Relaxed structures: CuGaSnSe4

One point defect at a time was put into CuGaSnSe4: Cu-on-Ga antisite; Se vacancy; Ga-on-Sn antisite. The perfect cell has 35 atoms. Its lattice was held, and the atoms relaxed.

A neutral Cu-on-Ga antisite in CuGaSnSe4 (I-4), 35-atom cell, relaxed in r2SCAN:
{"group": "I-4", "cell": {"a": 12.542, "c": 11.187}, "sites": [["Cu", "2a", 0, 0, 0], ["Cu", "2b", 0, 0, 0.5], ["Cu", "8g", 0.0997, 0.7008, 0.5029], ["Ga", "8g", 0.1004, 0.7006, 0.0015], ["Se", "8g", 0.0366, 0.8463, 0.6199], ["Se", "8g", 0.0458, 0.3615, 0.3755], ["Se", "8g", 0.054, 0.3368, 0.8753], ["Se", "8g", 0.0614, 0.8548, 0.1256], ["Se", "8g", 0.2384, 0.2447, 0.6221], ["Sn", "2d", 0, 0.5, 0.75], ["Sn", "8g", 0.1022, 0.196, 0.253]]}

A neutral Cu-on-Ga antisite in CuGaSnSe4 (I-4), 35-atom cell, relaxed in PBEsol:
{"group": "I-4", "cell": {"a": 12.348, "c": 11.128}, "sites": [["Cu", "2a", 0, 0, 0], ["Cu", "2b", 0, 0, 0.5], ["Cu", "8g", 0.0998, 0.6997, 0.502], ["Ga", "8g", 0.1003, 0.7008, 0.0014], ["Se", "8g", 0.0322, 0.8444, 0.6194], ["Se", "8g", 0.0432, 0.3654, 0.3738], ["Se", "8g", 0.0569, 0.3324, 0.8736], ["Se", "8g", 0.0656, 0.8579, 0.1273], ["Se", "8g", 0.2345, 0.242, 0.6239], ["Sn", "2d", 0, 0.5, 0.75], ["Sn", "8g", 0.1023, 0.1953, 0.2535]]}

A neutral Se vacancy in CuGaSnSe4 (I-4), 35-atom cell, relaxed in r2SCAN:
34
Lattice="2.8045 8.4134 -5.5933 8.4134 -2.8045 -5.5933 -8.4134 2.8045 -5.5933" pbc="T T T"
Sn 0.444 8.505 -13.619
Se -1.452 6.937 -12.667
Se 1.453 4.279 -12.62
Se 4.199 6.829 -12.562
Ga 2.627 8.326 -11.443
Ga -2.786 8.375 -11.277
Ga 2.742 2.817 -11.19
Cu -0.077 5.566 -11.234
Cu -5.597 11.176 -11.171
Cu 5.709 5.622 -11.052
Se 1.218 7.103 -9.879
Se -1.268 9.691 -9.853
Se 1.274 1.483 -9.76
Se -1.26 4.05 -9.751
Se 4.285 4.085 -9.8
Se -4.306 7.113 -9.841
Se 9.997 4.061 -9.747
Sn 2.854 -0.009 -8.385
Sn -2.788 5.619 -8.408
Sn 2.78 5.643 -8.425
Se -4.428 4.118 -7.073
Se 6.893 -1.566 -6.96
Se 1.277 4.131 -6.991
Se -1.295 7.149 -6.968
Se 4.324 7.138 -7.027
Se 4.365 1.473 -6.936
Cu 2.803 2.806 -5.637
Ga 0.043 5.677 -5.561
Ga 5.615 -0.072 -5.507
Cu -3.163 3.171 -5.351
Se 1.321 1.282 -4.465
Se -1.517 4.371 -4.21
Se 4.3 -1.414 -4.023
Sn -0.065 2.743 -2.844

A neutral Se vacancy in CuGaSnSe4 (I-4), 35-atom cell, relaxed in PBEsol:
34
Lattice="2.7612 8.2835 -5.5639 8.2835 -2.7612 -5.5639 -8.2835 2.7612 -5.5639" pbc="T T T"
Sn 0.419 8.377 -13.542
Se 1.471 4.264 -12.567
Se -1.466 6.773 -12.622
Se 4.106 6.68 -12.509
Ga 2.557 8.22 -11.402
Cu -0.068 5.476 -11.177
Ga -2.752 8.24 -11.211
Ga 2.713 2.767 -11.131
Cu -5.506 11.015 -11.111
Cu 5.608 5.537 -11.004
Se -4.298 7.029 -9.762
Se 1.143 7.027 -9.813
Se -1.198 9.502 -9.782
Se 1.204 1.496 -9.69
Se -1.177 3.953 -9.688
Se 4.277 3.993 -9.726
Se 9.895 3.979 -9.675
Sn -2.738 5.525 -8.366
Sn 2.74 5.565 -8.388
Sn 2.813 -0.003 -8.342
Se -4.381 3.988 -7.056
Se 1.238 4.026 -6.969
Se -1.247 7.098 -6.95
Se 4.285 7.083 -6.999
Se 6.759 -1.591 -6.943
Se 4.333 1.509 -6.917
Cu 2.764 2.765 -5.607
Ga 5.532 -0.068 -5.482
Ga 0.048 5.596 -5.534
Cu -3.117 3.107 -5.321
Se 1.345 1.233 -4.437
Se -1.535 4.344 -4.161
Se 4.18 -1.372 -3.99
Sn -0.053 2.703 -2.829

A neutral Ga-on-Sn antisite in CuGaSnSe4 (I-4), 35-atom cell, relaxed in r2SCAN:
{"group": "I-4", "cell": {"a": 12.542, "c": 11.187}, "sites": [["Cu", "2c", 0, 0.5, 0.25], ["Cu", "8g", 0.1006, 0.1975, 0.7539], ["Ga", "2a", 0, 0, 0], ["Ga", "2d", 0, 0.5, 0.75], ["Ga", "8g", 0.0966, 0.1974, 0.2448], ["Se", "8g", 0.0382, 0.3457, 0.875], ["Se", "8g", 0.0447, 0.8622, 0.6277], ["Se", "8g", 0.052, 0.8455, 0.1184], ["Se", "8g", 0.0626, 0.3525, 0.372], ["Se", "8g", 0.2384, 0.7443, 0.8725], ["Sn", "8g", 0.0996, 0.7013, 0.499]]}

A neutral Ga-on-Sn antisite in CuGaSnSe4 (I-4), 35-atom cell, relaxed in PBEsol:
{"group": "I-4", "cell": {"a": 12.348, "c": 11.128}, "sites": [["Cu", "2c", 0, 0.5, 0.25], ["Cu", "8g", 0.1003, 0.198, 0.7537], ["Ga", "2a", 0, 0, 0], ["Ga", "2d", 0, 0.5, 0.75], ["Ga", "8g", 0.0966, 0.1976, 0.2451], ["Se", "8g", 0.034, 0.3428, 0.8767], ["Se", "8g", 0.042, 0.8663, 0.6262], ["Se", "8g", 0.0547, 0.842, 0.1167], ["Se", "8g", 0.0664, 0.3553, 0.3736], ["Se", "8g", 0.2341, 0.7413, 0.8737], ["Sn", "8g", 0.0999, 0.7014, 0.499]]}
